Relaxed structures: AlP

Films of AlP with (110) faces were cut to different thicknesses. Each has the bulk's composition, and bare surfaces. The in-plane lattice was held at the bulk's, and all atoms relaxed.

The (110) surface of AlP (F-43m), 3.9 Å film, relaxed in PBE (GPAW):
4
Lattice="5.5115 0 0 0 3.8972 0 0 0 14.947" pbc="T T F"
P 1.606 0 6.321
Al 2.528 1.949 7.232
Al 5.284 0 7.715
P 4.361 1.949 8.626

The (110) surface of AlP (F-43m), 7.8 Å film, relaxed in PBE (GPAW):
8
Lattice="5.5115 0 0 0 3.8972 0 0 0 18.8409" pbc="T T F"
P 1.376 0 6.303
Al 2.482 1.949 6.975
Al 0.142 0 8.329
P 4.267 1.949 8.496
P 1.511 0 10.345
Al 2.898 1.949 10.512
Al 5.237 0 11.866
P 4.132 1.949 12.538

The (110) surface of AlP (F-43m), 11.7 Å film, relaxed in PBE (GPAW):
12
Lattice="5.5115 0 0 0 3.8972 0 0 0 22.7349" pbc="T T F"
P 1.328 0 6.31
Al 2.44 1.949 6.957
Al 0.104 0 8.349
P 4.236 1.949 8.467
P 1.451 0 10.355
Al 2.842 1.949 10.429
Al 0.087 0 12.306
P 4.206 1.949 12.379
P 1.48 0 14.268
Al 2.86 1.949 14.386
Al 5.195 0 15.778
P 4.084 1.949 16.425

The (110) surface of AlP (F-43m), 15.6 Å film, relaxed in PBE (GPAW):
16
Lattice="5.5115 0 0 0 3.8972 0 0 0 26.6289" pbc="T T F"
P 1.306 0 6.31
Al 2.419 1.949 6.952
Al 0.085 0 8.352
P 4.216 1.949 8.461
P 1.427 0 10.363
Al 2.817 1.949 10.417
Al 0.066 0 12.322
P 4.198 1.949 12.355
P 1.443 0 14.274
Al 2.821 1.949 14.307
Al 0.062 0 16.212
P 4.182 1.949 16.266
P 1.46 0 18.168
Al 2.841 1.949 18.277
Al 5.175 0 19.677
P 4.061 1.949 20.319
